Relaxed structures: Hf2TaNb3C6

One point defect at a time was put into Hf2TaNb3C6: C vacancy (next to 3 Hf and 3 Nb); C vacancy (next to 6 Nb); Nb vacancy (site 2 of 2). The perfect cell has 48 atoms. Its lattice was held, and the atoms relaxed.

Hf2TaNb3C6 (P-3m1), relaxed in r2SCAN:
{"group": "P-3m1", "cell": {"a": 3.198, "c": 15.707}, "sites": [["C", "2c", 0, 0, 0.2456], ["C", "2d", "1/3", "2/3", 0.4192], ["C", "2d", "1/3", "2/3", 0.9182], ["Hf", "2d", "1/3", "2/3", 0.6682], ["Nb", "1a", 0, 0, 0], ["Nb", "2d", "1/3", "2/3", 0.1634], ["Ta", "1b", 0, 0, 0.5]]}

Hf2TaNb3C6 (P-3m1), relaxed in PBEsol:
{"group": "P-3m1", "cell": {"a": 3.177, "c": 15.602}, "sites": [["C", "2c", 0, 0, 0.2452], ["C", "2d", "1/3", "2/3", 0.0818], ["C", "2d", "1/3", "2/3", 0.581], ["Hf", "2d", "1/3", "2/3", 0.3317], ["Nb", "1a", 0, 0, 0], ["Nb", "2d", "1/3", "2/3", 0.8367], ["Ta", "1b", 0, 0, 0.5]]}

Hf2TaNb3C6 (P-3m1), relaxed in r2SCAN+SOC:
{"group": "P-3m1", "cell": {"a": 3.197, "c": 15.702}, "sites": [["C", "2c", 0, 0, 0.2457], ["C", "2d", "1/3", "2/3", 0.4192], ["C", "2d", "1/3", "2/3", 0.9181], ["Hf", "2d", "1/3", "2/3", 0.6681], ["Nb", "1a", 0, 0, 0], ["Nb", "2d", "1/3", "2/3", 0.1635], ["Ta", "1b", 0, 0, 0.5]]}

A neutral C vacancy (next to 3 Hf and 3 Nb) in Hf2TaNb3C6 (P-3m1), 48-atom cell, relaxed in r2SCAN:
{"group": "P3m1", "cell": {"a": 6.396, "c": 15.707}, "sites": [["C", "1a", 0, 0, 0.7546], ["C", "1b", "1/3", "2/3", 0.0837], ["C", "1b", "1/3", "2/3", 0.5809], ["C", "1c", "2/3", "1/3", 0.4165], ["C", "1c", "2/3", "1/3", 0.9194], ["C", "3d", 0.1663, 0.3325, 0.9184], ["C", "3d", 0.1668, 0.3336, 0.4192], ["C", "3d", 0.3316, 0.1658, 0.0829], ["C", "3d", 0.3329, 0.1664, 0.5806], ["C", "3d", 0.5001, 0.0002, 0.7542], ["C", "3d", 0.5008, 0.0016, 0.2459], ["Hf", "1b", "1/3", "2/3", 0.3304], ["Hf", "1c", "2/3", "1/3", 0.6682], ["Hf", "3d", 0.1669, 0.3339, 0.6678], ["Hf", "3d", 0.339, 0.1695, 0.3339], ["Nb", "1a", 0, 0, 0.9998], ["Nb", "1b", "1/3", "2/3", 0.8376], ["Nb", "1c", "2/3", "1/3", 0.1664], ["Nb", "3d", 0.1731, 0.3462, 0.1604], ["Nb", "3d", 0.3327, 0.1664, 0.8363], ["Nb", "3d", 0.5013, 0.0025, 0.0007], ["Ta", "1a", 0, 0, 0.4984], ["Ta", "3d", 0.0016, 0.5008, 0.4992]]}

A neutral C vacancy (next to 3 Hf and 3 Nb) in Hf2TaNb3C6 (P-3m1), 48-atom cell, relaxed in PBEsol:
{"group": "P3m1", "cell": {"a": 6.354, "c": 15.602}, "sites": [["C", "1a", 0, 0, 0.755], ["C", "1b", "1/3", "2/3", 0.0835], ["C", "1b", "1/3", "2/3", 0.581], ["C", "1c", "2/3", "1/3", 0.4163], ["C", "1c", "2/3", "1/3", 0.9194], ["C", "3d", 0.1662, 0.3325, 0.9185], ["C", "3d", 0.1667, 0.3334, 0.4189], ["C", "3d", 0.3317, 0.1658, 0.0829], ["C", "3d", 0.333, 0.1665, 0.5808], ["C", "3d", 0.5, 0.0001, 0.7546], ["C", "3d", 0.5007, 0.0013, 0.2454], ["Hf", "1b", "1/3", "2/3", 0.3304], ["Hf", "1c", "2/3", "1/3", 0.6683], ["Hf", "3d", 0.1669, 0.3338, 0.6679], ["Hf", "3d", 0.3389, 0.1695, 0.3337], ["Nb", "1a", 0, 0, 0.0005], ["Nb", "1b", "1/3", "2/3", 0.8374], ["Nb", "1c", "2/3", "1/3", 0.1658], ["Nb", "3d", 0.1729, 0.3458, 0.1604], ["Nb", "3d", 0.3327, 0.1664, 0.8366], ["Nb", "3d", 0.5011, 0.0022, 0.0006], ["Ta", "1a", 0, 0, 0.4985], ["Ta", "3d", 0.0013, 0.5006, 0.4993]]}

A neutral C vacancy (next to 3 Hf and 3 Nb) in Hf2TaNb3C6 (P-3m1), 48-atom cell, relaxed in r2SCAN+SOC:
{"group": "P3m1", "cell": {"a": 6.394, "c": 15.702}, "sites": [["C", "1a", 0, 0, 0.7545], ["C", "1b", "1/3", "2/3", 0.0837], ["C", "1b", "1/3", "2/3", 0.5809], ["C", "1c", "2/3", "1/3", 0.4165], ["C", "1c", "2/3", "1/3", 0.9194], ["C", "3d", 0.1663, 0.3326, 0.9184], ["C", "3d", 0.1668, 0.3335, 0.4192], ["C", "3d", 0.3316, 0.1658, 0.0829], ["C", "3d", 0.3329, 0.1664, 0.5806], ["C", "3d", 0.5001, 0.0002, 0.7541], ["C", "3d", 0.5008, 0.0016, 0.246], ["Hf", "1b", "1/3", "2/3", 0.3305], ["Hf", "1c", "2/3", "1/3", 0.6681], ["Hf", "3d", 0.1669, 0.3339, 0.6677], ["Hf", "3d", 0.339, 0.1695, 0.334], ["Nb", "1a", 0, 0, 0.9999], ["Nb", "1b", "1/3", "2/3", 0.8375], ["Nb", "1c", "2/3", "1/3", 0.1665], ["Nb", "3d", 0.1731, 0.3461, 0.1605], ["Nb", "3d", 0.3327, 0.1664, 0.8362], ["Nb", "3d", 0.5013, 0.0026, 0.0007], ["Ta", "1a", 0, 0, 0.4984], ["Ta", "3d", 0.0016, 0.5008, 0.4992]]}

A neutral C vacancy (next to 6 Nb) in Hf2TaNb3C6 (P-3m1), 48-atom cell, relaxed in r2SCAN:
{"group": "P3m1", "cell": {"a": 6.396, "c": 15.707}, "sites": [["C", "1a", 0, 0, 0.5809], ["C", "1b", "1/3", "2/3", 0.419], ["C", "1b", "1/3", "2/3", 0.9214], ["C", "1c", "2/3", "1/3", 0.243], ["C", "1c", "2/3", "1/3", 0.7552], ["C", "3d", 0.1662, 0.3323, 0.7546], ["C", "3d", 0.1664, 0.3327, 0.2449], ["C", "3d", 0.3323, 0.1661, 0.4192], ["C", "3d", 0.3327, 0.1663, 0.9189], ["C", "3d", 0.5001, 0.0002, 0.5809], ["C", "3d", 0.5004, 0.0007, 0.0818], ["Hf", "1a", 0, 0, 0.3299], ["Hf", "1b", "1/3", "2/3", 0.6684], ["Hf", "3d", 0.0014, 0.5007, 0.3316], ["Hf", "3d", 0.3331, 0.1665, 0.6685], ["Nb", "1a", 0, 0, 0.8382], ["Nb", "1b", "1/3", "2/3", 0.1615], ["Nb", "1c", "2/3", "1/3", 0.0015], ["Nb", "3d", 0.1724, 0.3447, 0.9972], ["Nb", "3d", 0.3439, 0.172, 0.1651], ["Nb", "3d", 0.5015, 0.003, 0.8373], ["Ta", "1c", "2/3", "1/3", 0.5005], ["Ta", "3d", 0.1665, 0.3331, 0.4995]]}

A neutral C vacancy (next to 6 Nb) in Hf2TaNb3C6 (P-3m1), 48-atom cell, relaxed in PBEsol:
{"group": "P3m1", "cell": {"a": 6.354, "c": 15.602}, "sites": [["C", "1a", 0, 0, 0.2426], ["C", "1a", 0, 0, 0.7555], ["C", "1b", "1/3", "2/3", 0.581], ["C", "1c", "2/3", "1/3", 0.4188], ["C", "1c", "2/3", "1/3", 0.9213], ["C", "3d", 0.0009, 0.5004, 0.2444], ["C", "3d", 0.0009, 0.5005, 0.755], ["C", "3d", 0.167, 0.334, 0.9192], ["C", "3d", 0.1671, 0.3343, 0.419], ["C", "3d", 0.3326, 0.1663, 0.0818], ["C", "3d", 0.3333, 0.1666, 0.581], ["Hf", "1b", "1/3", "2/3", 0.3298], ["Hf", "1c", "2/3", "1/3", 0.6686], ["Hf", "3d", 0.1668, 0.3335, 0.6687], ["Hf", "3d", 0.3347, 0.1673, 0.3315], ["Nb", "1a", 0, 0, 0.0014], ["Nb", "1b", "1/3", "2/3", 0.8383], ["Nb", "1c", "2/3", "1/3", 0.1615], ["Nb", "3d", 0.1614, 0.3227, 0.1651], ["Nb", "3d", 0.3307, 0.1654, 0.8374], ["Nb", "3d", 0.5056, 0.0112, 0.9973], ["Ta", "1a", 0, 0, 0.5003], ["Ta", "3d", 0.0001, 0.5001, 0.4994]]}

A neutral C vacancy (next to 6 Nb) in Hf2TaNb3C6 (P-3m1), 48-atom cell, relaxed in r2SCAN+SOC:
{"group": "P3m1", "cell": {"a": 6.394, "c": 15.702}, "sites": [["C", "1a", 0, 0, 0.5809], ["C", "1b", "1/3", "2/3", 0.419], ["C", "1b", "1/3", "2/3", 0.9214], ["C", "1c", "2/3", "1/3", 0.2431], ["C", "1c", "2/3", "1/3", 0.7551], ["C", "3d", 0.1662, 0.3324, 0.7545], ["C", "3d", 0.1664, 0.3327, 0.2451], ["C", "3d", 0.3323, 0.1662, 0.4192], ["C", "3d", 0.3327, 0.1663, 0.9189], ["C", "3d", 0.5001, 0.0001, 0.5809], ["C", "3d", 0.5004, 0.0007, 0.0819], ["Hf", "1a", 0, 0, 0.33], ["Hf", "1b", "1/3", "2/3", 0.6684], ["Hf", "3d", 0.0014, 0.5007, 0.3317], ["Hf", "3d", 0.3331, 0.1665, 0.6684], ["Nb", "1a", 0, 0, 0.8381], ["Nb", "1b", "1/3", "2/3", 0.1616], ["Nb", "1c", "2/3", "1/3", 0.0015], ["Nb", "3d", 0.1723, 0.3447, 0.9972], ["Nb", "3d", 0.3439, 0.1719, 0.1652], ["Nb", "3d", 0.5015, 0.003, 0.8372], ["Ta", "1c", "2/3", "1/3", 0.5005], ["Ta", "3d", 0.1665, 0.3331, 0.4994]]}

A neutral Nb vacancy (site 2 of 2) in Hf2TaNb3C6 (P-3m1), 48-atom cell, relaxed in r2SCAN:
{"group": "P-3m1", "cell": {"a": 6.396, "c": 15.707}, "sites": [["C", "2c", 0, 0, 0.244], ["C", "2d", "1/3", "2/3", 0.0811], ["C", "2d", "1/3", "2/3", 0.5809], ["C", "6i", 0.0001, 0.5001, 0.7549], ["C", "6i", 0.1667, 0.3334, 0.4188], ["C", "6i", 0.1699, 0.3399, 0.9165], ["Hf", "2d", "1/3", "2/3", 0.3297], ["Hf", "6i", 0.1664, 0.3329, 0.6682], ["Nb", "2d", "1/3", "2/3", 0.8331], ["Nb", "3e", 0, 0.5, 0], ["Nb", "6i", 0.1634, 0.3268, 0.1588], ["Ta", "1b", 0, 0, 0.5], ["Ta", "3f", 0, 0.5, 0.5]]}

A neutral Nb vacancy (site 2 of 2) in Hf2TaNb3C6 (P-3m1), 48-atom cell, relaxed in PBEsol:
{"group": "P-3m1", "cell": {"a": 6.354, "c": 15.602}, "sites": [["C", "2c", 0, 0, 0.2437], ["C", "2d", "1/3", "2/3", 0.081], ["C", "2d", "1/3", "2/3", 0.5811], ["C", "6i", 0.0002, 0.5001, 0.7555], ["C", "6i", 0.1667, 0.3334, 0.4186], ["C", "6i", 0.1691, 0.3382, 0.9174], ["Hf", "2d", "1/3", "2/3", 0.3297], ["Hf", "6i", 0.1665, 0.3329, 0.6685], ["Nb", "2d", "1/3", "2/3", 0.8337], ["Nb", "3e", 0, 0.5, 0], ["Nb", "6i", 0.1639, 0.3278, 0.1592], ["Ta", "1b", 0, 0, 0.5], ["Ta", "3f", 0, 0.5, 0.5]]}

A neutral Nb vacancy (site 2 of 2) in Hf2TaNb3C6 (P-3m1), 48-atom cell, relaxed in r2SCAN+SOC:
{"group": "P-3m1", "cell": {"a": 6.394, "c": 15.702}, "sites": [["C", "2c", 0, 0, 0.2442], ["C", "2d", "1/3", "2/3", 0.0811], ["C", "2d", "1/3", "2/3", 0.5809], ["C", "6i", 0.0001, 0.5001, 0.7547], ["C", "6i", 0.1667, 0.3334, 0.4188], ["C", "6i", 0.1699, 0.3399, 0.9165], ["Hf", "2d", "1/3", "2/3", 0.3298], ["Hf", "6i", 0.1664, 0.3329, 0.6681], ["Nb", "2d", "1/3", "2/3", 0.8329], ["Nb", "3e", 0, 0.5, 0], ["Nb", "6i", 0.1634, 0.3268, 0.1589], ["Ta", "1b", 0, 0, 0.5], ["Ta", "3f", 0, 0.5, 0.5]]}
